Relaxed structures: Cs4AuBr2Cl

In Cs4AuBr2Cl, a fraction x of the Br atoms was replaced by I. Every composition used one cell of 8 atoms with 2 of these sites, and the atoms and the lattice relaxed.

Cs4AuBr2Cl (P2/m), relaxed in PBEsol (our DFT code):
{"group": "P2/m", "cell": {"a": 8.692, "b": 5.012, "c": 8.709, "beta": 109.35}, "sites": [["Au", "1a", 0, 0, 0], ["Br", "1e", 0.5, 0.5, 0], ["Br", "1g", 0.5, 0, 0.5], ["Cl", "1f", 0, 0.5, 0.5], ["Cs", "2m", 0.2414, 0, 0.7432], ["Cs", "2n", 0.2449, 0.5, 0.2531]]}

Cs4AuBr2Cl (P2/m), relaxed in mBEEF (VASP):
{"group": "P2/m", "cell": {"a": 8.969, "b": 5.174, "c": 8.974, "beta": 109.41}, "sites": [["Au", "1a", 0, 0, 0], ["Br", "1e", 0.5, 0.5, 0], ["Br", "1g", 0.5, 0, 0.5], ["Cl", "1f", 0, 0.5, 0.5], ["Cs", "2m", 0.2431, 0, 0.7418], ["Cs", "2n", 0.2479, 0.5, 0.2558]]}

Cs4AuIBrCl (P2/m), relaxed in PBEsol (our DFT code):
{"group": "P2/m", "cell": {"a": 8.816, "b": 5.078, "c": 8.873, "beta": 109.24}, "sites": [["Au", "1a", 0, 0, 0], ["Br", "1g", 0.5, 0, 0.5], ["Cl", "1f", 0, 0.5, 0.5], ["Cs", "2m", 0.2304, 0, 0.7313], ["Cs", "2n", 0.2401, 0.5, 0.2592], ["I", "1e", 0.5, 0.5, 0]]}

Cs4AuIBrCl (P2/m), relaxed in mBEEF (VASP):
{"group": "P2/m", "cell": {"a": 9.113, "b": 5.252, "c": 9.138, "beta": 109.34}, "sites": [["Au", "1a", 0, 0, 0], ["Br", "1g", 0.5, 0, 0.5], ["Cl", "1f", 0, 0.5, 0.5], ["Cs", "2m", 0.2324, 0, 0.7301], ["Cs", "2n", 0.2431, 0.5, 0.2619], ["I", "1e", 0.5, 0.5, 0]]}

Cs4AuI2Cl (P2/m), relaxed in PBEsol (our DFT code):
{"group": "P2/m", "cell": {"a": 8.95, "b": 5.155, "c": 8.988, "beta": 109.26}, "sites": [["Au", "1a", 0, 0, 0], ["Cl", "1e", 0.5, 0.5, 0], ["Cs", "2m", 0.2626, 0, 0.7749], ["Cs", "2n", 0.2478, 0.5, 0.228], ["I", "1f", 0, 0.5, 0.5], ["I", "1g", 0.5, 0, 0.5]]}

Cs4AuI2Cl (P2/m), relaxed in mBEEF (VASP):
{"group": "P2/m", "cell": {"a": 9.252, "b": 5.337, "c": 9.29, "beta": 109.33}, "sites": [["Au", "1a", 0, 0, 0], ["Cl", "1e", 0.5, 0.5, 0], ["Cs", "2m", 0.2639, 0, 0.7728], ["Cs", "2n", 0.2508, 0.5, 0.2311], ["I", "1f", 0, 0.5, 0.5], ["I", "1g", 0.5, 0, 0.5]]}
